SrGeCl6 (Fm-3m)

SrGeCl6 was modelled from SrGeF6 (Fm-3m) by replacing F by Cl.

Structure relaxed by r2SCAN in a DFT program. Relaxed separately: the hybrid HSE06, PBEsol and the hybrid HISS.

Computing times, on virtual CPUs of a shared AMD EPYC server
Method | k-points | One run
r2SCAN | 4×4×4 | 32 s on 1 CPU
PBEsol | 4×4×4 | 20 s on 1 CPU
HSE06 | 2×2×2 | 60 s on 1 CPU
HISS | 2×2×2 | 67 s on 1 CPU
One run is the wall time to compute the 8-atom cell from scratch, at fixed geometry with those k-points, plus any analysis of its bands, orbitals and charges, which differs between methods. Semilocal runs correct the energies, forces and stresses of HSE06 and HISS for a coarse k-mesh, and a single run's time leaves them out.

A machine-learned potential finds that this structure, once disturbed, distorts and gains at least 89 meV per atom. HISS is a doubly range-separated hybrid on PBE, with exact exchange only at middle range. The HSE06 k-mesh is coarse, which can put its gap about 0.05 eV off.

Property | r2SCAN | HSE06 | PBEsol | HISS
Band gap (eV) | 2.09 | 3.00 | 1.56 | 3.78
Formation energy (eV/atom) | −1.481 | −1.371 | −1.334 | n/a
Volume per atom (Å³) | 34.66 | 34.80 | 33.95 | 34.25
Mean static permittivity | 8.0 | n/a | 9.2 | n/a
Bulk modulus (GPa) | n/a | 24 | 25 | 25
Harmonic-mean electron mass (m_e) | 0.510 | 0.474 | 0.458 | 0.473
Long-wavelength refractive index | 1.61 | n/a | 1.68 | n/a
Shear modulus (GPa) | n/a | 8 | 8 | 9
Highest TO phonon at Γ (cm⁻¹) | 342 | 345 | 335 | 360

In r2SCAN the gap is direct; the valence edge is mainly Cl p; the conduction edge is mainly Cl p and Ge s.

At 0 K, r2SCAN finds it unstable, with imaginary vibration at the zone centre (down to 52i cm⁻¹).

data_SrGeCl6
_symmetry_space_group_name_H-M 'Fm-3m'
_symmetry_Int_Tables_number 225
_cell_length_a 10.351
_cell_length_b 10.351
_cell_length_c 10.351
_cell_angle_alpha 90
_cell_angle_beta 90
_cell_angle_gamma 90
loop_
_atom_site_label
_atom_site_fract_x
_atom_site_fract_y
_atom_site_fract_z
Cl1 0 0 0.2779
Ge1 0 0 0.5
Sr1 0 0 0

Sr has 6 Cl at 2.88 Å; Ge has 6 Cl at 2.30 Å.